Relaxed structures: Fe2CoPd

A uniaxial stress strained Fe2CoPd along [001]. Positive strain is tensile. Indices refer to the conventional cell of the ordered crystal (P4/mmm). The atoms and the rest of the lattice relaxed, so that the only stress is the imposed one.

Fe2CoPd (P4/mmm), -1.2% uniaxial strain along [001], spin-polarized, relaxed in PBEsol (VASP):
{"group": "P4/mmm", "cell": {"a": 2.707, "c": 6.588}, "sites": [["Co", "1d", 0.5, 0.5, 0.5], ["Fe", "2g", 0, 0, 0.2761], ["Pd", "1c", 0.5, 0.5, 0]]}

Fe2CoPd (P4/mmm), -2.4% uniaxial strain along [001], spin-polarized, relaxed in PBEsol (VASP):
{"group": "P4/mmm", "cell": {"a": 2.721, "c": 6.508}, "sites": [["Co", "1d", 0.5, 0.5, 0.5], ["Fe", "2g", 0, 0, 0.2761], ["Pd", "1c", 0.5, 0.5, 0]]}

Fe2CoPd (P4/mmm), -3.6% uniaxial strain along [001], spin-polarized, relaxed in PBEsol (VASP):
{"group": "P4/mmm", "cell": {"a": 2.735, "c": 6.428}, "sites": [["Co", "1d", 0.5, 0.5, 0.5], ["Fe", "2g", 0, 0, 0.2762], ["Pd", "1c", 0.5, 0.5, 0]]}

Fe2CoPd (P4/mmm), -3.6% uniaxial strain along [001], other dimensions held, spin-polarized, relaxed in PBEsol (VASP):
{"group": "P4/mmm", "cell": {"a": 2.693, "c": 6.428}, "sites": [["Co", "1d", 0.5, 0.5, 0.5], ["Fe", "2g", 0, 0, 0.2758], ["Pd", "1c", 0.5, 0.5, 0]]}
